Relaxed structures: MoRuGe2

Films of MoRuGe2 with (100) faces were cut to different thicknesses. Each has the bulk's composition, and bare surfaces. The in-plane lattice was held at the bulk's, and all atoms relaxed.

The (100) surface of MoRuGe2 (P21), 4.9 Å film, relaxed in PBEsol (GPAW):
8
Lattice="4.8961 0 0 0 4.8626 0 0 0 17.0384" pbc="T T F"
Ge 1.067 1.691 6.666
Ge 3.69 3.147 7.339
Ru 1.197 4.165 7.29
Mo 3.49 0.723 7.727
Mo 1.471 3.154 9.312
Ge 1.272 0.715 9.7
Ru 3.765 1.734 9.748
Ge 3.894 4.122 10.372

The (100) surface of MoRuGe2 (P21), 9.8 Å film, relaxed in PBEsol (GPAW):
16
Lattice="4.8961 0 0 0 4.8626 0 0 0 21.9314" pbc="T T F"
Ge 1.456 1.945 6.526
Ru 0.712 4.407 6.883
Ge 4.154 2.793 7.927
Mo 3.092 0.445 7.994
Mo 1.882 3.03 9.015
Ge 0.783 0.515 9.099
Ru 4.211 1.898 10.384
Ge 3.323 4.418 10.531
Ge 1.671 1.986 11.4
Ru 0.783 4.329 11.548
Ge 4.211 2.946 12.832
Mo 3.112 0.599 12.916
Mo 1.902 2.876 13.937
Ge 0.84 0.362 14.004
Ru 4.282 1.976 15.049
Ge 3.538 4.376 15.405

The (100) surface of MoRuGe2 (P21), 14.7 Å film, relaxed in PBEsol (GPAW):
24
Lattice="4.8961 0 0 0 4.8626 0 0 0 26.8244" pbc="T T F"
Ge 1.456 1.943 6.519
Ru 0.707 4.403 6.875
Ge 4.157 2.781 7.925
Mo 3.084 0.428 7.984
Mo 1.885 3.024 9.009
Ge 0.781 0.505 9.096
Ru 4.219 1.891 10.373
Ge 3.325 4.4 10.536
Ge 1.701 2.001 11.397
Ru 0.741 4.311 11.535
Mo 3.135 0.583 12.882
Ge 4.238 2.906 12.948
Ge 0.789 0.475 13.876
Mo 1.892 3.015 13.943
Ru 4.286 1.88 15.289
Ge 3.326 4.433 15.428
Ge 1.702 1.969 16.289
Ru 0.808 4.322 16.452
Ge 4.246 2.937 17.728
Mo 3.142 0.592 17.816
Mo 1.943 2.859 18.841
Ge 0.87 0.349 18.899
Ru 4.319 1.971 19.949
Ge 3.571 4.374 20.305
